Computed properties of C10H4As2S2 (P21/c)

C10H4As2S2 was derived from C10H4N2S2 (P21/c) by replacing N by As.

How was it computed?
The geometry is from r2SCAN+D3(BJ) (our DFT code, 500 eV cutoff) under symmetry constraints. Single-point runs followed with the hybrid HSE06+D3(BJ) (our DFT code).

Computing times, on virtual CPUs of a shared AMD EPYC server
Method | k-points | One run
r2SCAN+D3(BJ) (our DFT code) | 8×3×3 | 3.1 min on 2 CPUs
r2SCAN+D4 (our DFT code) | 8×3×3 | 76 s on 2 CPUs
TASK (GPAW) | 8×3×3 | not given
Hartree-Fock (our DFT code) | 5×2×2 | 7.3 min on 2 CPUs
HSE06+D3(BJ) (our DFT code) | 8×3×3 | 2.5 min on 8 CPUs
One run is the wall time to compute the 36-atom cell from scratch, at fixed geometry with those k-points, plus any analysis of its bands, orbitals and charges, which differs between methods.

The cell's proportions changed by 23% as it relaxed. The formation energy's elemental references include diamond-cubic C and the S8 molecule.

Where are the atoms?
data_C10H4As2S2
_symmetry_space_group_name_H-M 'P21/c'
_symmetry_Int_Tables_number 14
_cell_length_a 3.96
_cell_length_b 9.585
_cell_length_c 14.182
_cell_angle_alpha 90
_cell_angle_beta 90.8
_cell_angle_gamma 90
loop_
_atom_site_label
_atom_site_fract_x
_atom_site_fract_y
_atom_site_fract_z
H1 0.264 0.5744 0.0343
H2 0.4351 0.3746 0.1272
C1 0.5165 0.0734 0.0071
C2 0.4124 0.1539 0.0849
C3 0.2572 0.1061 0.1663
C4 0.3538 0.6736 0.0091
C5 0.4914 0.2984 0.0736
As1 0.0798 0.0638 0.2681
S1 0.2988 0.8201 0.0764

What does the calculation predict?
Property | r2SCAN+D3(BJ) | HSE06+D3(BJ)
Band gap (eV) | 1.52 | 1.94
Formation energy (eV/atom) | 0.340 | n/a
Volume per atom (Å³) | 14.95 | n/a
Harmonic-mean electron mass (m_e) | 2.320 | 2.417

In r2SCAN+D3(BJ) the gap is indirect; the valence edge is mainly C p and As p; the conduction edge is mainly C p and As p. Hartree-Fock typically makes a semiconductor's gap 5.9 eV too wide. Hartree-Fock in our DFT code disagrees on the band gap, giving 6.52 eV.

What is known of its stability?
In r2SCAN+D3(BJ) it is unstable against its elements.